Crystal record: InSnSe3 (P-31m)

The starting structure is a calculated one from the Alexandria database (agm002315060).

Structure relaxed by HSE06+D3 in the program VASP. Also run on that structure: mBEEF (VASP). Relaxed separately: r2SCAN+D3(BJ) (our DFT code) and r2SCAN+rVV10 (our DFT code).

Computing times, on virtual CPUs of a shared AMD EPYC server
Method | k-points | One run
HSE06+D3 (VASP) | 3×3×3 | not given
r2SCAN+D3(BJ) (our DFT code) | 5×5×4 | 48 s on 1 CPU
r2SCAN+rVV10 (our DFT code) | 5×5×4 | 28 s on 1 CPU
mBEEF (VASP) | 5×5×4 | not given
One run is the wall time to compute the 10-atom cell from scratch, at fixed geometry with those k-points, plus any analysis of its bands, orbitals and charges, which differs between methods. Semilocal runs correct the energies, forces and stresses of HSE06+D3 (VASP) for a coarse k-mesh, and a single run's time leaves them out.

HSE06+D3 (VASP): In tests on layered crystals, this functional mostly had a layer's own lattice within 1%, but put the layers 2 to 3% too far apart. mBEEF is a meta-GGA that was fitted to molecules, solids and adsorption together. mBEEF typically makes a semiconductor's gap 0.5 eV too narrow.

data_InSnSe3
_symmetry_space_group_name_H-M 'P-31m'
_symmetry_Int_Tables_number 162
_cell_length_a 6.772
_cell_length_b 6.772
_cell_length_c 7.12
_cell_angle_alpha 90
_cell_angle_beta 90
_cell_angle_gamma 120
loop_
_atom_site_label
_atom_site_fract_x
_atom_site_fract_y
_atom_site_fract_z
Se1 0 0.3688 0.2528
In1 0.3333 0.6667 0
Sn1 0 0 0.1882

Property | HSE06+D3 | r2SCAN+D3(BJ) | r2SCAN+rVV10 | mBEEF
Band gap (eV) | 0.87 | 0.42 | 0.39 | 0.66
Formation energy (eV/atom) | n/a | −0.485 | −0.481 | n/a
Volume per atom (Å³) | 28.28 | 27.81 | 27.78 | n/a

In HSE06+D3 the conduction edge is mainly Se p, In s and Se s. rVV10 in our DFT code disagrees on the band gap, giving 0.00 eV. LDA in the program GPAW disagrees on the band gap, giving 0.07 eV.

At 0 K, rVV10 in our DFT code finds no imaginary vibration at the zone centre.